Computed properties of B4PAsSb2 (Cm)

B4PAsSb2 was derived from Ga4PAsSb2 (Cm; itself made from GaP by substitution) by replacing Ga by B.

Method
PBEsol: plane-wave DFT (VASP), gave the structure
PET-OMAD-S: machine-learned potential, relaxed for itself

Computing times, on virtual CPUs of a shared server
Method | k-points | Work | Runs | Total CPU time
PBEsol (VASP) | 6×6×4 or 7×7×4 | 5 cells of 8 atoms, relaxed | 49 | 91 min
PET-OMAD-S | n/a | 5 cells of 8 atoms, relaxed, some with phonons and elastic constants | 308 | 2.8 min
This crystal was computed as one of a series. A total includes any relaxation, mostly from another method's geometry, and further runs for band edges, spin states, other properties or references, whose cells and meshes can differ.

The formation energy's elemental references include orthorhombic P.

Structure
Monoclinic, Cm (No. 8), with a = 11.548 Å, b = 3.487 Å, c = 6.074 Å, β = 99.9°
P 2a (0.3106, 0, 0.434)
B 2a (0.0118, 0, 0.021), 2a (0.4830, 0, 0.478), 2a (0.2566, 0, 0.721), 2a (0.7488, 0, 0.277)
As 2a (0.5649, 0, 0.199)
Sb 2a (0.8149, 0, 0.941), 2a (0.0594, 0, 0.678)

Properties
Property | PBEsol | PET-OMAD-S
Band gap (eV) | 0.57 | n/a
Formation energy (eV/atom) | 0.140 | 0.125
Volume per atom (Å³) | 15.06 | 14.96
Bulk modulus (GPa) | n/a | 122
Harmonic-mean electron mass (m_e) | 0.304 | n/a
Harmonic-mean hole mass (m_e) | 0.24 | n/a

In PBEsol the gap is indirect; the valence edge is mainly B p and Sb p.

Stability
At 0 K, PET-OMAD-S finds no imaginary vibration in a supercell of 64 atoms. In PBEsol it is unstable against its elements.